Relaxed structures: N

In pure N, every N atom was replaced by P or As. Each began in the structure of N, and the atoms and the lattice relaxed within its symmetry.

N (Pa-3), relaxed in r2SCAN+D3(BJ) (VASP):
{"group": "Pa-3", "cell": {"a": 5.406}, "sites": [["N", "8c", 0.0591, 0.0591, 0.0591]]}

N (Pa-3), relaxed in rev-vdW-DF2 (Quantum ESPRESSO):
{"group": "Pa-3", "cell": {"a": 5.549}, "sites": [["N", "8c", 0.0576, 0.0576, 0.0576]]}

N (Pa-3), relaxed in r2SCAN+rVV10 (VASP):
{"group": "Pa-3", "cell": {"a": 5.396}, "sites": [["N", "8c", 0.0592, 0.0592, 0.0592]]}

P (Pa-3), unstable to distortion according to a learned potential, relaxed in rev-vdW-DF2 (Quantum ESPRESSO):
{"group": "Pa-3", "cell": {"a": 6.43}, "sites": [["P", "8c", 0.0863, 0.0863, 0.0863]]}

P (Pa-3), unstable to distortion according to a learned potential, relaxed in r2SCAN+rVV10 (VASP):
{"group": "Pa-3", "cell": {"a": 6.524}, "sites": [["P", "8c", 0.0838, 0.0838, 0.0838]]}

As (Pm-3m), unstable to distortion according to a learned potential, relaxed in r2SCAN+D3(BJ) (VASP):
{"group": "Pm-3m", "cell": {"a": 2.701}, "sites": [["As", "1b", 0.5, 0.5, 0.5]]}

As (Pm-3m), unstable to distortion according to a learned potential, relaxed in rev-vdW-DF2 (Quantum ESPRESSO):
{"group": "Pm-3m", "cell": {"a": 2.738}, "sites": [["As", "1b", 0.5, 0.5, 0.5]]}

As (Pm-3m), unstable to distortion according to a learned potential, relaxed in r2SCAN+rVV10 (VASP):
{"group": "Pm-3m", "cell": {"a": 2.711}, "sites": [["As", "1b", 0.5, 0.5, 0.5]]}
